Relaxed structures: InAl4P3As2

In InAl4P3As2 at 1.5 GPa, every Al atom was replaced by B or Ga. Each began in the structure of InAl4P3As2, and the atoms and the lattice relaxed at 1.5 GPa within its symmetry.

InAl4P3As2 (R3m), at 1.5 GPa, relaxed in optB86b-vdW (VASP):
{"group": "R3m", "cell": {"a": 3.976, "c": 48.735}, "sites": [["Al", "3a", 0, 0, 0.0016], ["Al", "3a", 0, 0, 0.1962], ["Al", "3a", 0, 0, 0.4024], ["Al", "3a", 0, 0, 0.7992], ["As", "3a", 0, 0, 0.352], ["As", "3a", 0, 0, 0.5465], ["In", "3a", 0, 0, 0.6003], ["P", "3a", 0, 0, 0.1476], ["P", "3a", 0, 0, 0.7507], ["P", "3a", 0, 0, 0.9535]]}

InAl4P3As2 (R3m), at 1.5 GPa, relaxed in r2SCAN+D4+SOC (our DFT code):
{"group": "R3m", "cell": {"a": 3.953, "c": 48.445}, "sites": [["Al", "3a", 0, 0, 0.0017], ["Al", "3a", 0, 0, 0.1963], ["Al", "3a", 0, 0, 0.4022], ["Al", "3a", 0, 0, 0.7992], ["As", "3a", 0, 0, 0.352], ["As", "3a", 0, 0, 0.5465], ["In", "3a", 0, 0, 0.6002], ["P", "3a", 0, 0, 0.1477], ["P", "3a", 0, 0, 0.7506], ["P", "3a", 0, 0, 0.9535]]}

InAl4P3As2 (R3m), at 1.5 GPa, relaxed in HSE06 (our DFT code):
{"group": "R3m", "cell": {"a": 3.966, "c": 48.579}, "sites": [["Al", "3a", 0, 0, 0.0016], ["Al", "3a", 0, 0, 0.1963], ["Al", "3a", 0, 0, 0.4023], ["Al", "3a", 0, 0, 0.7992], ["As", "3a", 0, 0, 0.352], ["As", "3a", 0, 0, 0.5466], ["In", "3a", 0, 0, 0.6003], ["P", "3a", 0, 0, 0.1477], ["P", "3a", 0, 0, 0.7507], ["P", "3a", 0, 0, 0.9534]]}

InB4P3As2 (R3m), at 1.5 GPa, relaxed in r2SCAN (our DFT code):
{"group": "R3m", "cell": {"a": 3.226, "c": 49.525}, "sites": [["As", "3a", 0, 0, 0.3658], ["As", "3a", 0, 0, 0.5287], ["B", "3a", 0, 0, 0.0169], ["B", "3a", 0, 0, 0.1791], ["B", "3a", 0, 0, 0.4077], ["B", "3a", 0, 0, 0.7935], ["In", "3a", 0, 0, 0.5854], ["P", "3a", 0, 0, 0.1402], ["P", "3a", 0, 0, 0.7539], ["P", "3a", 0, 0, 0.9787]]}

InB4P3As2 (R3m), at 1.5 GPa, relaxed in PBEsol (our DFT code):
{"group": "R3m", "cell": {"a": 3.21, "c": 48.786}, "sites": [["As", "3a", 0, 0, 0.47], ["As", "3a", 0, 0, 0.6351], ["B", "3a", 0, 0, 0.2063], ["B", "3a", 0, 0, 0.5927], ["B", "3a", 0, 0, 0.8201], ["B", "3a", 0, 0, 0.9843], ["In", "3a", 0, 0, 0.4124], ["P", "3a", 0, 0, 0.0231], ["P", "3a", 0, 0, 0.2464], ["P", "3a", 0, 0, 0.8595]]}

InB4P3As2 (R3m), at 1.5 GPa, relaxed in HSE06 (our DFT code):
{"group": "R3m", "cell": {"a": 3.223, "c": 49.121}, "sites": [["As", "3a", 0, 0, 0.4713], ["As", "3a", 0, 0, 0.6343], ["B", "3a", 0, 0, 0.2061], ["B", "3a", 0, 0, 0.5922], ["B", "3a", 0, 0, 0.8202], ["B", "3a", 0, 0, 0.9833], ["In", "3a", 0, 0, 0.4152], ["P", "3a", 0, 0, 0.0218], ["P", "3a", 0, 0, 0.246], ["P", "3a", 0, 0, 0.8596]]}

InGa4P3As2 (R3m), at 1.5 GPa, relaxed in r2SCAN (our DFT code):
{"group": "R3m", "cell": {"a": 3.953, "c": 48.542}, "sites": [["As", "3a", 0, 0, 0.4535], ["As", "3a", 0, 0, 0.6479], ["Ga", "3a", 0, 0, 0.2008], ["Ga", "3a", 0, 0, 0.5978], ["Ga", "3a", 0, 0, 0.804], ["Ga", "3a", 0, 0, 0.9983], ["In", "3a", 0, 0, 0.3997], ["P", "3a", 0, 0, 0.0464], ["P", "3a", 0, 0, 0.2493], ["P", "3a", 0, 0, 0.8523]]}

InGa4P3As2 (R3m), at 1.5 GPa, relaxed in PBEsol (our DFT code):
{"group": "R3m", "cell": {"a": 3.943, "c": 48.398}, "sites": [["As", "3a", 0, 0, 0.4535], ["As", "3a", 0, 0, 0.6479], ["Ga", "3a", 0, 0, 0.2008], ["Ga", "3a", 0, 0, 0.5977], ["Ga", "3a", 0, 0, 0.804], ["Ga", "3a", 0, 0, 0.9983], ["In", "3a", 0, 0, 0.3997], ["P", "3a", 0, 0, 0.0465], ["P", "3a", 0, 0, 0.2493], ["P", "3a", 0, 0, 0.8524]]}

InGa4P3As2 (R3m), at 1.5 GPa, relaxed in optB86b-vdW (VASP):
{"group": "R3m", "cell": {"a": 3.97, "c": 48.735}, "sites": [["As", "3a", 0, 0, 0.3521], ["As", "3a", 0, 0, 0.5465], ["Ga", "3a", 0, 0, 0.0017], ["Ga", "3a", 0, 0, 0.196], ["Ga", "3a", 0, 0, 0.4024], ["Ga", "3a", 0, 0, 0.7992], ["In", "3a", 0, 0, 0.6003], ["P", "3a", 0, 0, 0.1476], ["P", "3a", 0, 0, 0.7507], ["P", "3a", 0, 0, 0.9536]]}

InGa4P3As2 (R3m), at 1.5 GPa, relaxed in r2SCAN+D4+SOC (our DFT code):
{"group": "R3m", "cell": {"a": 3.938, "c": 48.365}, "sites": [["As", "3a", 0, 0, 0.3521], ["As", "3a", 0, 0, 0.5465], ["Ga", "3a", 0, 0, 0.0017], ["Ga", "3a", 0, 0, 0.196], ["Ga", "3a", 0, 0, 0.4023], ["Ga", "3a", 0, 0, 0.7992], ["In", "3a", 0, 0, 0.6003], ["P", "3a", 0, 0, 0.1476], ["P", "3a", 0, 0, 0.7507], ["P", "3a", 0, 0, 0.9536]]}

InGa4P3As2 (R3m), at 1.5 GPa, relaxed in HSE06 (our DFT code):
{"group": "R3m", "cell": {"a": 3.961, "c": 48.617}, "sites": [["As", "3a", 0, 0, 0.352], ["As", "3a", 0, 0, 0.5466], ["Ga", "3a", 0, 0, 0.0016], ["Ga", "3a", 0, 0, 0.1961], ["Ga", "3a", 0, 0, 0.4022], ["Ga", "3a", 0, 0, 0.7992], ["In", "3a", 0, 0, 0.6004], ["P", "3a", 0, 0, 0.1477], ["P", "3a", 0, 0, 0.7507], ["P", "3a", 0, 0, 0.9534]]}
